Relaxed structures: Zr2Ti2CN3

A uniaxial stress strained Zr2Ti2CN3 along [0001]. Positive strain is tensile. The atoms and the rest of the lattice relaxed, so that the only stress is the imposed one.

Zr2Ti2CN3 (R3m), -1.2% uniaxial strain along [0001], relaxed in r2SCAN (VASP):
{"group": "R3m", "cell": {"a": 3.162, "c": 30.396}, "sites": [["C", "3a", 0, 0, 0.4971], ["N", "3a", 0, 0, 0.2538], ["N", "3a", 0, 0, 0.7509], ["N", "3a", 0, 0, 0.9975], ["Ti", "3a", 0, 0, 0.1254], ["Ti", "3a", 0, 0, 0.6258], ["Zr", "3a", 0, 0, 0.3744], ["Zr", "3a", 0, 0, 0.875]]}

Zr2Ti2CN3 (R3m), -1.2% uniaxial strain along [0001], relaxed in PBEsol (VASP):
{"group": "R3m", "cell": {"a": 3.138, "c": 30.157}, "sites": [["C", "3a", 0, 0, 0.503], ["N", "3a", 0, 0, 0.0027], ["N", "3a", 0, 0, 0.2487], ["N", "3a", 0, 0, 0.7462], ["Ti", "3a", 0, 0, 0.3742], ["Ti", "3a", 0, 0, 0.8749], ["Zr", "3a", 0, 0, 0.1248], ["Zr", "3a", 0, 0, 0.6255]]}

Zr2Ti2CN3 (R3m), +1.2% uniaxial strain along [0001], relaxed in r2SCAN (VASP):
{"group": "R3m", "cell": {"a": 3.143, "c": 31.135}, "sites": [["C", "3a", 0, 0, 0.5029], ["N", "3a", 0, 0, 0.0026], ["N", "3a", 0, 0, 0.249], ["N", "3a", 0, 0, 0.7462], ["Ti", "3a", 0, 0, 0.3741], ["Ti", "3a", 0, 0, 0.8743], ["Zr", "3a", 0, 0, 0.1252], ["Zr", "3a", 0, 0, 0.6256]]}

Zr2Ti2CN3 (R3m), +1.2% uniaxial strain along [0001], relaxed in PBEsol (VASP):
{"group": "R3m", "cell": {"a": 3.118, "c": 30.89}, "sites": [["C", "3a", 0, 0, 0.503], ["N", "3a", 0, 0, 0.0028], ["N", "3a", 0, 0, 0.2486], ["N", "3a", 0, 0, 0.7462], ["Ti", "3a", 0, 0, 0.3741], ["Ti", "3a", 0, 0, 0.8747], ["Zr", "3a", 0, 0, 0.125], ["Zr", "3a", 0, 0, 0.6256]]}

Zr2Ti2CN3 (R3m), +2.4% uniaxial strain along [0001], relaxed in r2SCAN (VASP):
{"group": "R3m", "cell": {"a": 3.134, "c": 31.504}, "sites": [["C", "3a", 0, 0, 0.497], ["N", "3a", 0, 0, 0.2538], ["N", "3a", 0, 0, 0.751], ["N", "3a", 0, 0, 0.9973], ["Ti", "3a", 0, 0, 0.1258], ["Ti", "3a", 0, 0, 0.626], ["Zr", "3a", 0, 0, 0.3744], ["Zr", "3a", 0, 0, 0.8747]]}

Zr2Ti2CN3 (R3m), +2.4% uniaxial strain along [0001], relaxed in PBEsol (VASP):
{"group": "R3m", "cell": {"a": 3.108, "c": 31.256}, "sites": [["C", "3a", 0, 0, 0.5031], ["N", "3a", 0, 0, 0.0029], ["N", "3a", 0, 0, 0.2486], ["N", "3a", 0, 0, 0.7462], ["Ti", "3a", 0, 0, 0.3741], ["Ti", "3a", 0, 0, 0.8745], ["Zr", "3a", 0, 0, 0.1251], ["Zr", "3a", 0, 0, 0.6256]]}

Zr2Ti2CN3 (R3m), +2.4% uniaxial strain along [0001], other dimensions held, relaxed in r2SCAN (VASP):
{"group": "R3m", "cell": {"a": 3.152, "c": 31.504}, "sites": [["C", "3a", 0, 0, 0.5029], ["N", "3a", 0, 0, 0.0025], ["N", "3a", 0, 0, 0.2491], ["N", "3a", 0, 0, 0.7463], ["Ti", "3a", 0, 0, 0.374], ["Ti", "3a", 0, 0, 0.8742], ["Zr", "3a", 0, 0, 0.1253], ["Zr", "3a", 0, 0, 0.6256]]}

Zr2Ti2CN3 (R3m), +2.4% uniaxial strain along [0001], other dimensions held, relaxed in PBEsol (VASP):
{"group": "R3m", "cell": {"a": 3.128, "c": 31.256}, "sites": [["C", "3a", 0, 0, 0.503], ["N", "3a", 0, 0, 0.0027], ["N", "3a", 0, 0, 0.2487], ["N", "3a", 0, 0, 0.7462], ["Ti", "3a", 0, 0, 0.3741], ["Ti", "3a", 0, 0, 0.8745], ["Zr", "3a", 0, 0, 0.1251], ["Zr", "3a", 0, 0, 0.6256]]}
